Relaxed structures: Ge3Si3N8

Biaxial strain was applied to Ge3Si3N8 in the (010) plane. Positive strain is tensile. Indices refer to the conventional cell of the ordered crystal (Pm). On the hexagonal axes of the simpler crystal in which Si and Ge aren't told apart, (010) is of the type {0001}. The atoms and the rest of the lattice relaxed, so that the only stress is the imposed one.

Ge3Si3N8 (Pm), -2% biaxial strain in the (010) plane, relaxed in PBEsol (VASP):
{"group": "Pm", "cell": {"a": 7.662, "b": 3.024, "c": 7.672, "beta": 119.61}, "sites": [["Ge", "1a", 0.1654, 0, 0.7658], ["Ge", "1a", 0.596, 0, 0.8281], ["Ge", "1b", 0.8366, 0.5, 0.2425], ["N", "1a", 0.3293, 0, 0.6582], ["N", "1a", 0.3358, 0, 0.0389], ["N", "1a", 0.6954, 0, 0.6562], ["N", "1a", 0.9852, 0, 0.3072], ["N", "1b", 0.0151, 0.5, 0.6975], ["N", "1b", 0.3016, 0.5, 0.3299], ["N", "1b", 0.6604, 0.5, 0.3345], ["N", "1b", 0.6744, 0.5, 0.9737], ["Si", "1a", 0.2408, 0, 0.4052], ["Si", "1b", 0.4059, 0.5, 0.1738], ["Si", "1b", 0.758, 0.5, 0.5885]]}

Ge3Si3N8 (Pm), -1% biaxial strain in the (010) plane, relaxed in PBEsol (VASP):
{"group": "Pm", "cell": {"a": 7.74, "b": 3.008, "c": 7.75, "beta": 119.61}, "sites": [["Ge", "1a", 0.1676, 0, 0.7669], ["Ge", "1a", 0.5952, 0, 0.8258], ["Ge", "1b", 0.8342, 0.5, 0.2409], ["N", "1a", 0.3293, 0, 0.6578], ["N", "1a", 0.3359, 0, 0.0393], ["N", "1a", 0.6967, 0, 0.657], ["N", "1a", 0.9846, 0, 0.3073], ["N", "1b", 0.0157, 0.5, 0.6966], ["N", "1b", 0.3018, 0.5, 0.3304], ["N", "1b", 0.6604, 0.5, 0.335], ["N", "1b", 0.673, 0.5, 0.9733], ["Si", "1a", 0.2391, 0, 0.4055], ["Si", "1b", 0.4065, 0.5, 0.1758], ["Si", "1b", 0.76, 0.5, 0.5883]]}

Ge3Si3N8 (Pm), +1% biaxial strain in the (010) plane, relaxed in PBEsol (VASP):
{"group": "Pm", "cell": {"a": 7.896, "b": 2.982, "c": 7.907, "beta": 119.61}, "sites": [["Ge", "1a", 0.1711, 0, 0.7688], ["Ge", "1a", 0.5939, 0, 0.8221], ["Ge", "1b", 0.8303, 0.5, 0.2382], ["N", "1a", 0.3292, 0, 0.6572], ["N", "1a", 0.3362, 0, 0.0403], ["N", "1a", 0.6984, 0, 0.6578], ["N", "1a", 0.9838, 0, 0.3076], ["N", "1b", 0.0167, 0.5, 0.6955], ["N", "1b", 0.3019, 0.5, 0.3313], ["N", "1b", 0.6605, 0.5, 0.3356], ["N", "1b", 0.6712, 0.5, 0.9724], ["Si", "1a", 0.2363, 0, 0.4062], ["Si", "1b", 0.4075, 0.5, 0.1792], ["Si", "1b", 0.7629, 0.5, 0.5878]]}

Ge3Si3N8 (Pm), +2% biaxial strain in the (010) plane, relaxed in PBEsol (VASP):
{"group": "Pm", "cell": {"a": 7.975, "b": 2.97, "c": 7.985, "beta": 119.61}, "sites": [["Ge", "1a", 0.1724, 0, 0.7696], ["Ge", "1a", 0.5934, 0, 0.8204], ["Ge", "1b", 0.8288, 0.5, 0.237], ["N", "1a", 0.3291, 0, 0.657], ["N", "1a", 0.3363, 0, 0.0409], ["N", "1a", 0.699, 0, 0.6579], ["N", "1a", 0.9834, 0, 0.3075], ["N", "1b", 0.0171, 0.5, 0.6953], ["N", "1b", 0.302, 0.5, 0.3318], ["N", "1b", 0.6606, 0.5, 0.3359], ["N", "1b", 0.6706, 0.5, 0.9719], ["Si", "1a", 0.2352, 0, 0.4065], ["Si", "1b", 0.408, 0.5, 0.1807], ["Si", "1b", 0.7641, 0.5, 0.5875]]}

Ge3Si3N8 (Pm), +2% biaxial strain in the (010) plane, other dimensions held, relaxed in PBEsol (VASP):
{"group": "Pm", "cell": {"a": 7.975, "b": 2.995, "c": 7.985, "beta": 119.61}, "sites": [["Ge", "1a", 0.1724, 0, 0.7701], ["Ge", "1a", 0.5937, 0, 0.8203], ["Ge", "1b", 0.8287, 0.5, 0.2365], ["N", "1a", 0.3291, 0, 0.657], ["N", "1a", 0.3364, 0, 0.0418], ["N", "1a", 0.6998, 0, 0.6578], ["N", "1a", 0.9825, 0, 0.3067], ["N", "1b", 0.0179, 0.5, 0.6961], ["N", "1b", 0.3012, 0.5, 0.3319], ["N", "1b", 0.6607, 0.5, 0.3359], ["N", "1b", 0.6706, 0.5, 0.9709], ["Si", "1a", 0.2347, 0, 0.4062], ["Si", "1b", 0.4077, 0.5, 0.1809], ["Si", "1b", 0.7646, 0.5, 0.5878]]}
